Computed properties of TiTa2Nb2N5 (I4/mmm)

This crystal was derived from HfTa2Nb2N5 (I4mm; itself made from NbN by substitution) by rearranging the Nb and Hf atoms into a pattern of space group I4mm, then replacing Hf by Ti.

Method
VASP relaxed the cell in PBEsol, with PBE PAW potentials (N, Ti_sv, Nb_sv, Ta_pv), a 520 eV cutoff, Gaussian smearing of 0.1 eV. A copy was also relaxed with the machine-learned potential PET-OMAD-S.

Computing times, on virtual CPUs of a shared Intel Xeon (Granite Rapids) server
Method | k-points | One run
PBEsol (VASP) | 10×10×10 | not given
r2SCAN (our DFT code) | 10×10×10 | 62 s on 1 CPU
PET-OMAD-S | n/a | under 1 s on 1 CPU
One run is the wall time to compute the 10-atom cell from scratch, at fixed geometry with those k-points, plus any analysis of its bands, orbitals and charges, which differs between methods.

The density of states is a broadened average over interpolated bands, and can be 20% or more from the value at the Fermi level itself. In a related crystal, the density of states at E_F still moved on a denser k-mesh.

Properties
Property | PBEsol | PET-OMAD-S
Formation energy (eV/atom) | −1.321 | −1.327
Volume per atom (Å³) | 10.28 | 10.27
Bulk modulus (GPa) | n/a | 302
Density of states at E_F (states/eV per atom) | 0.47 | n/a

It has no band gap in PBEsol, and the states at the Fermi level are mainly Nb d, Ti d and Ta d.

Stability
At 0 K, PET-OMAD-S finds it unstable, with imaginary vibration in a supercell of 40 atoms (down to 130i cm⁻¹).

Structure
The crystal is tetragonal (I4/mmm). Its primitive cell in extended XYZ format, in Å:
10
Lattice="-3.069 0 0 0 -3.069 0 -1.5345 -1.5345 10.9186" pbc="T T T"
N -1.534 -1.534 10.829
N -3.069 -3.069 8.824
N -1.534 -1.534 6.413
N -3.069 -3.069 4.367
N -1.534 -1.534 2.322
Nb -1.534 -1.534 8.597
Nb -1.534 -1.534 0.137
Ti -1.534 -1.534 4.367
Ta -3.069 -3.069 6.574
Ta -3.069 -3.069 2.161